CaMgSi2N4 (I-4)

CaMgSi2N4 was modelled from CaZnSi2N4 (I-4) by replacing Zn by Mg.

Method
r2SCAN: meta-GGA DFT (our DFT code), gave the structure
HSE06: hybrid DFT (our DFT code), at the r2SCAN geometry
PBEsol: plane-wave DFT (our DFT code), relaxed for itself
RPA@r2SCAN: random-phase approximation (VASP), at the r2SCAN geometry

Computing times, on virtual CPUs of a shared AMD EPYC server
Method | k-points | One run
r2SCAN (our DFT code) | 7×7×7 | 32 s on 1 CPU
PBEsol (our DFT code) | 7×7×7 | 22 s on 1 CPU
r2SCAN+D4 (our DFT code) | 7×7×7 | 21 s on 1 CPU
HLE17 (VASP) | 7×7×7 | not given
HSE06 (our DFT code) | 4×4×4 | 31 s on 1 CPU
B3PW91 (VASP) | 4×4×4 | not given
RPA@r2SCAN (VASP) | n/a | not given
One run is the wall time to compute the 8-atom cell from scratch, at fixed geometry with those k-points, plus any analysis of its bands, orbitals and charges, which differs between methods. The RPA's time for a cell covers about twenty starts of its program, on the primitive cell and several k-meshes, which count as one run.

The RPA's numerical error is about 5 meV per atom in a crystal with a clear gap and 15 in one without, or at times three times that, so it doesn't resolve smaller differences.

Structure
data_CaMgSi2N4
_symmetry_space_group_name_H-M 'I-4'
_symmetry_Int_Tables_number 82
_cell_length_a 4.972
_cell_length_b 4.972
_cell_length_c 7.301
_cell_angle_alpha 90
_cell_angle_beta 90
_cell_angle_gamma 90
loop_
_atom_site_label
_atom_site_fract_x
_atom_site_fract_y
_atom_site_fract_z
N1 0.1657 0.2361 0.3647
Si1 0 0 0.5
Si2 0 0.5 0.25
Ca1 0 0 0
Mg1 0.5 0 0.25

Ca has 4 N at 2.34 Å; Mg has 4 N at 2.20 Å; Si has 4 N at 1.74 to 1.76 Å.

Stability
At 0 K, r2SCAN finds no imaginary vibration at the zone centre.

Properties
Band gap (eV): r2SCAN gives 4.33, HSE06 gives 5.05, PBEsol gives 3.73
Formation energy (eV/atom): r2SCAN gives −1.329, PBEsol gives −1.258, RPA@r2SCAN gives −1.254
Volume per atom (Å³): r2SCAN gives 11.28, PBEsol gives 11.23
Mean static permittivity: r2SCAN gives 11.6, PBEsol gives 12.3
Bulk modulus (GPa): PBEsol gives 146
Harmonic-mean electron mass (m_e): r2SCAN gives 0.373, PBEsol gives 0.364
Long-wavelength refractive index: r2SCAN gives 2.12, PBEsol gives 2.22

In r2SCAN the gap is indirect; the valence edge is mainly N p; the conduction edge is mainly N s and Mg s. The cohesive energies that follow leave out zero-point motion and spin-orbit coupling. Auxiliary-field quantum Monte Carlo (AFQMC, in our DFT code with VASP) gives a cohesive energy of 5.36 ± 0.07 eV/atom at the r2SCAN geometry, while PBEsol gives 5.68, r2SCAN gives 5.36, Hartree-Fock gives 3.29 and the RPA on Hartree-Fock's orbitals gives 4.96.